Tetragonal SrMoSe4 from first principles

SrMoSe4 was modelled from BaMoO4 (I41/amd) by replacing Ba by Sr, then replacing O by Se.

Method
HSE06: hybrid DFT (VASP), gave the structure
r2SCAN: meta-GGA DFT (VASP), relaxed for itself
PET-OMAD-S: machine-learned potential, relaxed for itself
LAK: meta-GGA DFT (VASP), relaxed for itself

Computing times, on virtual CPUs of a shared Intel Xeon server
Method | k-points | One run
HSE06 (VASP) | 2×2×2 | not given
r2SCAN (VASP) | 4×4×4 | not given
LAK (VASP) | 4×4×4 | not given
TASK (GPAW) | 4×4×4 | 8.2 min on 2 CPUs
B3PW91 (VASP) | 3×3×3 | not given
PET-OMAD-S | n/a | under 1 s on 1 CPU
One run is the wall time to compute the 12-atom cell from scratch, at fixed geometry with those k-points, plus any analysis of its bands, orbitals and charges, which differs between methods. Semilocal runs correct the energies, forces and stresses of HSE06 (VASP) for a coarse k-mesh, and a single run's time leaves them out.

The HSE06 k-mesh is coarse, which can put its gap about 0.05 eV off.

Structure
The crystal is tetragonal (I41/amd). Its primitive cell in extended XYZ format, in Å:
12
Lattice="-5.0482 5.0482 3.9408 5.0482 -5.0482 3.9408 5.0482 5.0482 -3.9408" pbc="T T T"
Se 5.048 3.194 -1.352
Se 5.048 1.855 3.323
Se 6.903 0 0.618
Se 3.194 5.048 1.352
Se 0 1.855 2.589
Se 5.048 -1.855 3.323
Se 3.194 0 0.618
Se 1.855 0 5.293
Mo 0 0 3.941
Mo 5.048 0 1.97
Sr 0 5.048 1.97
Sr 0 0 0

Properties
Property | HSE06 | r2SCAN | PET-OMAD-S | LAK
Band gap (eV) | 1.25 | 0.78 | n/a | 0.82
Formation energy (eV/atom) | −0.864 | −0.964 | n/a | −0.946
Volume per atom (Å³) | 33.48 | 33.24 | 31.80 | 34.11
Harmonic-mean electron mass (m_e) | 0.504 | 0.497 | n/a | 0.529
Harmonic-mean hole mass (m_e) | 1.38 | 1.53 | n/a | 1.62

In HSE06 the gap is indirect; the conduction edge is mainly Mo d. The hybrid B3PW91 in the program VASP disagrees on the band gap, giving 1.66 eV.

Stability
At 0 K, PET-OMAD-S finds almost no stiffness against one strain.